Relaxed structures: RbMoTeO6

Films of RbMoTeO6 with (11-20) faces were cut to different thicknesses. Each has the bulk's composition, and bare surfaces. Indices refer to the conventional cell of the ordered crystal (P312). The in-plane lattice was held at the bulk's, and all atoms relaxed.

The (11-20) surface of RbMoTeO6 (P312), 5.3 Å film, relaxed in r2SCAN (VASP):
18
Lattice="6.1688 0 0 0 9.2344 0 0 0 17.9436" pbc="T T F"
O 4.736 2.42 6.716
O 4.62 6.634 6.745
Rb 0.421 4.669 6.824
O 2.825 0.085 7.141
Mo 3.872 1.521 7.874
Te 3.766 7.721 7.898
O 2.192 2.465 8.188
O 2.031 6.795 8.263
O 4.952 0.009 8.417
O 1.216 4.626 9.526
O 4.137 2.178 9.681
O 3.977 7.082 9.756
Te 2.403 3.104 10.045
Mo 2.297 6.138 10.07
O 3.343 4.703 10.803
Rb 5.748 0.052 11.119
O 1.549 2.017 11.199
O 1.433 7.037 11.228

The (11-20) surface of RbMoTeO6 (P312), 5.3 Å film, relaxed in PBEsol (VASP):
18
Lattice="6.1355 0 0 0 9.2628 0 0 0 17.9436" pbc="T T F"
O 4.659 6.677 6.683
O 4.674 2.452 6.758
Rb 0.393 4.658 6.855
O 2.804 0.106 7.117
Mo 3.813 1.521 7.899
Te 3.774 7.741 7.858
O 2.138 2.442 8.212
O 2.037 6.784 8.237
O 4.924 0.04 8.432
O 1.212 4.672 9.512
O 4.098 2.153 9.707
O 3.998 7.073 9.732
Mo 2.322 6.152 10.044
Te 2.362 3.109 10.086
O 3.331 4.737 10.827
Rb 5.742 0.026 11.088
O 1.461 7.083 11.186
O 1.477 2.045 11.26

The (11-20) surface of RbMoTeO6 (P312), 8.0 Å film, relaxed in r2SCAN (VASP):
27
Lattice="6.1688 0 0 0 9.2344 0 0 0 20.6175" pbc="T T F"
O 5.279 6.739 6.337
O 4.279 2.658 6.52
O 2.19 0.79 6.783
Te 3.954 7.461 7.338
Mo 3.469 1.597 7.581
O 4.616 9.225 7.655
Rb 0.105 4.508 7.806
O 2.253 2.819 8.574
O 4.562 6.808 9.011
O 2.045 6.852 9.1
O 4.256 1.714 9.491
O 4.17 4.488 9.802
Te 3.084 2.966 10.309
Mo 3.084 6.077 10.309
Rb 0 8.917 10.309
O 1.999 4.488 10.816
O 1.913 1.714 11.127
O 4.124 6.852 11.517
O 1.607 6.808 11.607
O 3.916 2.819 12.044
Rb 6.064 4.508 12.811
Mo 2.7 1.597 13.036
O 1.553 9.225 12.962
Te 2.215 7.461 13.279
O 3.979 0.79 13.835
O 1.889 2.658 14.098
O 0.89 6.739 14.28

The (11-20) surface of RbMoTeO6 (P312), 8.0 Å film, relaxed in PBEsol (VASP):
27
Lattice="6.1355 0 0 0 9.2628 0 0 0 20.6175" pbc="T T F"
O 4.185 2.596 6.443
O 4.705 6.524 6.497
O 2.173 0.634 6.964
Mo 3.458 1.591 7.615
Te 3.69 7.597 7.553
O 4.653 0.042 7.699
Rb 0.069 4.538 7.717
O 2.253 2.864 8.553
O 2.066 6.617 8.85
O 4.447 7.104 9.287
O 4.258 1.769 9.492
O 4.176 4.562 9.809
Te 3.068 3.034 10.309
Mo 3.068 6.119 10.309
Rb 0 9.122 10.309
O 1.959 4.562 10.808
O 1.878 1.769 11.125
O 1.688 7.104 11.331
O 4.069 6.617 11.767
O 3.883 2.864 12.064
O 1.483 0.042 12.918
Rb 6.067 4.538 12.901
Mo 2.677 1.591 13.002
Te 2.446 7.597 13.064
O 3.962 0.634 13.654
O 1.431 6.524 14.121
O 1.951 2.596 14.175

The (11-20) surface of RbMoTeO6 (P312), 10.7 Å film, relaxed in r2SCAN (VASP):
36
Lattice="6.1688 0 0 0 9.2344 0 0 0 23.2914" pbc="T T F"
O 3.382 2.639 6.449
O 5.089 6.728 6.553
Te 3.641 7.518 7.249
O 1.604 0.609 7.343
O 4.261 0.084 7.504
Mo 2.986 1.567 7.716
Rb 5.948 4.305 7.679
O 1.869 2.764 8.889
O 1.453 6.395 9.112
O 3.977 7.1 9.128
O 4.104 1.865 9.373
O 3.886 4.601 9.637
Rb 0.014 9.211 9.992
Mo 2.724 6.143 10.244
Te 3.014 3.066 10.404
O 1.955 4.562 11.08
O 1.924 7.529 11.379
O 2.099 1.807 11.474
O 4.07 6.424 11.817
O 4.245 2.912 11.912
O 4.214 9.18 12.211
Te 3.155 7.684 12.888
Mo 3.444 1.525 13.048
Rb 6.154 4.593 13.299
O 2.283 9.218 13.655
O 2.065 6.482 13.919
O 4.715 1.778 14.179
O 2.192 2.483 14.164
O 4.3 7.381 14.403
Mo 3.182 6.184 15.576
Rb 0.221 8.922 15.613
O 1.908 4.701 15.787
O 4.565 5.226 15.949
Te 2.528 2.901 16.043
O 1.079 2.11 16.738
O 2.787 7.256 16.843

The (11-20) surface of RbMoTeO6 (P312), 10.7 Å film, relaxed in PBEsol (VASP):
36
Lattice="6.1355 0 0 0 9.2628 0 0 0 23.2914" pbc="T T F"
O 3.509 2.607 6.426
O 4.941 6.679 6.501
O 1.719 0.58 7.33
Te 3.604 7.574 7.319
O 4.359 0.086 7.555
Mo 3.086 1.567 7.713
Rb 5.965 4.375 7.683
O 1.947 2.789 8.826
O 1.566 6.42 9.028
O 4.068 7.115 9.183
O 4.173 1.875 9.385
O 3.97 4.632 9.687
Rb 0.054 0.005 10.029
Mo 2.774 6.158 10.24
Te 3.047 3.08 10.395
O 1.953 4.587 11.036
O 1.906 7.533 11.33
O 2.082 1.81 11.441
O 4.054 6.442 11.851
O 4.23 2.901 11.962
O 4.182 9.218 12.256
Te 3.088 7.711 12.896
Mo 3.361 1.527 13.051
Rb 6.081 4.637 13.262
O 2.165 0.001 13.605
O 1.963 6.506 13.906
O 2.067 2.483 14.108
O 4.569 1.789 14.263
O 4.189 7.42 14.465
Mo 3.05 6.198 15.579
Rb 0.171 9.006 15.609
O 1.777 4.717 15.736
Te 2.531 2.942 15.973
O 4.417 5.212 15.961
O 1.195 2.047 16.79
O 2.626 7.238 16.865
